Relaxed structures: Ta2Re2SeTe7

In Ta2Re2SeTe7, every Ta atom was replaced by Nb or Sn. Each began in the structure of Ta2Re2SeTe7, and the atoms and the lattice relaxed within its symmetry.

Ta2Re2SeTe7 (P3m1), unstable to distortion according to a learned potential, relaxed in rVV10:
{"group": "P3m1", "cell": {"a": 3.692, "c": 27.256}, "sites": [["Re", "1a", 0, 0, 0.8817], ["Re", "1c", "2/3", "1/3", 0.1163], ["Se", "1a", 0, 0, 0.0623], ["Ta", "1a", 0, 0, 0.3695], ["Ta", "1c", "2/3", "1/3", 0.6294], ["Te", "1a", 0, 0, 0.18], ["Te", "1a", 0, 0, 0.5614], ["Te", "1a", 0, 0, 0.6976], ["Te", "1c", "2/3", "1/3", 0.3013], ["Te", "1c", "2/3", "1/3", 0.4375], ["Te", "1c", "2/3", "1/3", 0.8187], ["Te", "1c", "2/3", "1/3", 0.9442]]}

Sn2Re2SeTe7 (P3m1), spin-polarized, unstable to distortion according to a learned potential, relaxed in rVV10:
{"group": "P3m1", "cell": {"a": 3.74, "c": 28.674}, "sites": [["Re", "1a", 0, 0, 0.8882], ["Re", "1c", "2/3", "1/3", 0.1098], ["Se", "1a", 0, 0, 0.0589], ["Sn", "1a", 0, 0, 0.3657], ["Sn", "1c", "2/3", "1/3", 0.6334], ["Te", "1a", 0, 0, 0.1697], ["Te", "1a", 0, 0, 0.5568], ["Te", "1a", 0, 0, 0.7127], ["Te", "1c", "2/3", "1/3", 0.2865], ["Te", "1c", "2/3", "1/3", 0.4423], ["Te", "1c", "2/3", "1/3", 0.829], ["Te", "1c", "2/3", "1/3", 0.9469]]}
